Monoclinic TaNb3Pt2Si4 from first principles

This crystal was modelled from Nb2NiSi2 (Immm) by replacing 25% of the Nb by Ta in an ordered pattern, then replacing Ni by Pt.

r2SCAN: meta-GGA DFT (our DFT code), gave the structure
HSE06: hybrid DFT (our DFT code), relaxed for itself
PET-OMat-S: machine-learned potential, relaxed for itself

Computing times, on virtual CPUs of a shared AMD EPYC server
Method | k-points | One run
r2SCAN (our DFT code) | 7×7×7 | 2.6 min on 1 CPU
r2SCAN (GPAW) | 7×7×7 | not given
r2SCAN+rVV10 (our DFT code) | 7×7×7 | 1.9 min on 1 CPU
HSE06 (our DFT code) | 7×7×7 | 87 s on 8 CPUs
PET-OMat-S | n/a | under 1 s on 1 CPU
One run is the wall time to compute the 10-atom cell from scratch, at fixed geometry with those k-points, plus any analysis of its bands, orbitals and charges, which differs between methods.

HSE06 tends to make a metal's bands too wide and its moments too large, so a GGA is often nearer to measurement. The density of states is a broadened average over interpolated bands, and can be 20% or more from the value at the Fermi level itself.

The crystal is monoclinic (Cm). Its primitive cell in fractional coordinates:
a, b, c = 5.034, 5.034, 7.332 Å; α, β, γ = 86.08°, 72.47°, 117.49°
Si 0.7217 0.7206 0.0003
Si 0.2213 0.7218 0.4999
Si 0.2791 0.2781 0.0003
Si 0.7783 0.2788 0.4999
Pt 0.2494 0.0005 0.7501
Pt 0.75 0.0006 0.2494
Ta 0.8498 0.3014 0.8488
Nb 0.3484 0.3021 0.3494
Nb 0.6498 0.6981 0.6521
Nb 0.1522 0.6981 0.1497

Method | Formation energy (eV/atom) | Volume per atom (Å³) | Bulk modulus (GPa) | Density of states at E_F (states/eV per atom)
r2SCAN | −0.751 | 15.24 | n/a | 0.32
HSE06 | −0.837 | 15.11 | n/a | 0.26
PET-OMat-S | −0.689 | 15.56 | 203 | n/a

It has no band gap in r2SCAN. It has none in HSE06 either.

At 0 K, PET-OMat-S finds it unstable, with imaginary vibration in a supercell of 80 atoms (down to 29i cm⁻¹).